Orthorhombic HoCo2BSi from first principles

The starting structure is that of TmRu2SiC (Cmcm), with Tm replaced by Ho, Ru replaced by Co, and C replaced by B.

Method
VASP relaxed the atoms and the lattice in PBE, with PBE PAW potentials (B, Si, Co, Ho_3), a 520 eV cutoff, Gaussian smearing of 0.1 eV and 8×8×4 k-points along the computed cell's own vectors. The spins are collinear and spin–orbit coupling is left out, so no moment has an orbital part. An atom's moment is the part within a sphere round it, so the atoms' moments needn't add up to the cell's.

Computing times, on virtual CPUs of a shared server
Method | k-points | Work | Runs | Total CPU time
PBE (VASP) | 8×8×4 | 1 cell of 10 atoms, relaxed | 5 | 1.8 h
A total includes any relaxation, mostly from another method's geometry, and further runs for band edges, spin states, other properties or references, whose cells and meshes can differ.

The 4f electrons of Ho are frozen in the core, as in Ho³⁺, so no computed moment includes theirs. By Hund's rules the free ion has 10 μB, from spin and orbit together, and a crystal's field can lower that. The PBE formation energy is against the pure elements, each relaxed by the same method, and has no fitted corrections. In a test on known compounds, such values lay typically 0.05 eV per atom from measured enthalpies, and over 0.18 in one case of ten. It doesn't show whether the crystal is stable against other compounds.

Structure
The crystal is orthorhombic (Cmcm). Its 10-atom cell in fractional coordinates:
a, b, c = 5.558, 5.558, 6.744 Å; α, β, γ = 90°, 90°, 140.04°
B 0 0 0.5
B 0 0 0
Si 0.2727 0.7273 0.75
Si 0.7273 0.2727 0.25
Co 0.8296 0.1704 0.5611
Co 0.1704 0.8296 0.4389
Co 0.1704 0.8296 0.0611
Co 0.8296 0.1704 0.9389
Ho 0.5557 0.4443 0.75
Ho 0.4443 0.5557 0.25

Spin moments in μB, without the 4f electrons of Ho, in the same order of atoms:
PBE: 0.00 0.00 0.00 0.00 0.00 0.00 0.00 0.00 0.00 0.00

Results
Property | Method and value
Net spin moment of the 10-atom cell, without the 4f electrons of Ho | PBE gives 0.00 μB
Formation energy | PBE gives −0.592 eV/atom
Volume | PBE gives 13.38 Å³ per atom

In PBE the state given has no atom with a moment of 0.1 μB or more, and no gap or one of under 0.1 eV. Its spins started with sizes of 2.5 μB on Co. The crystal was first relaxed from a start with parallel spins, and two other patterns of signs were then tried at that geometry. Both ended with much the same moments as the first. An order that wasn't tried may lie lower. The relaxation kept the symmetry of the atoms and their starting spins. Any distortions of under 0.02 Å were then averaged out.